Relaxed structures: SrCaMoWO8

Biaxial strain was applied to SrCaMoWO8 in the (001) plane. Positive strain is tensile. Indices refer to the conventional cell of the ordered crystal (I-4). The atoms and the rest of the lattice relaxed, so that the only stress is the imposed one.

SrCaMoWO8 (I-4), relaxed in PBE (VASP):
{"group": "I-4", "cell": {"a": 5.402, "c": 11.835}, "sites": [["Ca", "2d", 0, 0.5, 0.75], ["Mo", "2c", 0, 0.5, 0.25], ["O", "8g", 0.1349, 0.7565, 0.9151], ["O", "8g", 0.1483, 0.2641, 0.3313], ["Sr", "2b", 0, 0, 0.5], ["W", "2a", 0, 0, 0]]}

SrCaMoWO8 (I-4), +1% biaxial strain in the (001) plane, relaxed in PBE (VASP):
{"group": "I-4", "cell": {"a": 5.457, "c": 11.737}, "sites": [["Ca", "2d", 0, 0.5, 0.75], ["Mo", "2c", 0, 0.5, 0.25], ["O", "8g", 0.1325, 0.7577, 0.9146], ["O", "8g", 0.1462, 0.2659, 0.3321], ["Sr", "2b", 0, 0, 0.5], ["W", "2a", 0, 0, 0]]}

SrCaMoWO8 (I-4), +2% biaxial strain in the (001) plane, relaxed in PBE (VASP):
{"group": "I-4", "cell": {"a": 5.511, "c": 11.643}, "sites": [["Ca", "2d", 0, 0.5, 0.75], ["Mo", "2c", 0, 0.5, 0.25], ["O", "8g", 0.1299, 0.7588, 0.914], ["O", "8g", 0.1438, 0.2676, 0.3329], ["Sr", "2b", 0, 0, 0.5], ["W", "2a", 0, 0, 0]]}

SrCaMoWO8 (I-4), +3% biaxial strain in the (001) plane, relaxed in PBE (VASP):
{"group": "I-4", "cell": {"a": 5.565, "c": 11.554}, "sites": [["Ca", "2d", 0, 0.5, 0.75], ["Mo", "2c", 0, 0.5, 0.25], ["O", "8g", 0.1269, 0.7599, 0.9133], ["O", "8g", 0.1409, 0.2692, 0.3337], ["Sr", "2b", 0, 0, 0.5], ["W", "2a", 0, 0, 0]]}

SrCaMoWO8 (I-4), +3% biaxial strain in the (001) plane, other dimensions held, relaxed in PBE (VASP):
{"group": "I-4", "cell": {"a": 5.565, "c": 11.835}, "sites": [["Ca", "2d", 0, 0.5, 0.75], ["Mo", "2c", 0, 0.5, 0.25], ["O", "8g", 0.1248, 0.7591, 0.9151], ["O", "8g", 0.138, 0.2673, 0.3319], ["Sr", "2b", 0, 0, 0.5], ["W", "2a", 0, 0, 0]]}
